Relaxed structures: SrZrC2I2

Biaxial strain was applied to SrZrC2I2 in the (001) plane. Positive strain is tensile. Indices refer to the conventional cell of the ordered crystal (Cm). The atoms and the rest of the lattice relaxed, so that the only stress is the imposed one.

SrZrC2I2 (Cm), +0.8% biaxial strain in the (001) plane, relaxed in PBE+D3(BJ) (VASP):
{"group": "Cm", "cell": {"a": 7.299, "b": 3.888, "c": 10.376, "beta": 93.2}, "sites": [["C", "2a", 0.0802, 0.5, 0.9481], ["C", "2a", 0.4166, 0, 0.9974], ["I", "2a", 0.1746, 0, 0.6789], ["I", "2a", 0.3331, 0.5, 0.3581], ["Sr", "2a", 0.1418, 0, 0.1469], ["Zr", "2a", 0.3537, 0.5, 0.8705]]}

SrZrC2I2 (Cm), +1.6% biaxial strain in the (001) plane, relaxed in PBE+D3(BJ) (VASP):
{"group": "Cm", "cell": {"a": 7.357, "b": 3.919, "c": 10.328, "beta": 93.12}, "sites": [["C", "2a", 0.0803, 0.5, 0.9486], ["C", "2a", 0.4169, 0, 0.9965], ["I", "2a", 0.1737, 0, 0.6796], ["I", "2a", 0.3335, 0.5, 0.3575], ["Sr", "2a", 0.1429, 0, 0.1467], ["Zr", "2a", 0.3527, 0.5, 0.8711]]}

SrZrC2I2 (Cm), +2.4% biaxial strain in the (001) plane, relaxed in PBE+D3(BJ) (VASP):
{"group": "Cm", "cell": {"a": 7.415, "b": 3.95, "c": 10.28, "beta": 93.03}, "sites": [["C", "2a", 0.0806, 0.5, 0.949], ["C", "2a", 0.4173, 0, 0.9955], ["I", "2a", 0.1726, 0, 0.6805], ["I", "2a", 0.3338, 0.5, 0.357], ["Sr", "2a", 0.144, 0, 0.1464], ["Zr", "2a", 0.3517, 0.5, 0.8716]]}

SrZrC2I2 (Cm), +2.4% biaxial strain in the (001) plane, other dimensions held, relaxed in PBE+D3(BJ) (VASP):
{"group": "Cm", "cell": {"a": 7.415, "b": 3.95, "c": 10.424, "beta": 93.37}, "sites": [["C", "2a", 0.0799, 0.5, 0.9494], ["C", "2a", 0.4172, 0, 0.9956], ["I", "2a", 0.1711, 0, 0.6833], ["I", "2a", 0.3362, 0.5, 0.3536], ["Sr", "2a", 0.1451, 0, 0.1453], ["Zr", "2a", 0.3505, 0.5, 0.8729]]}
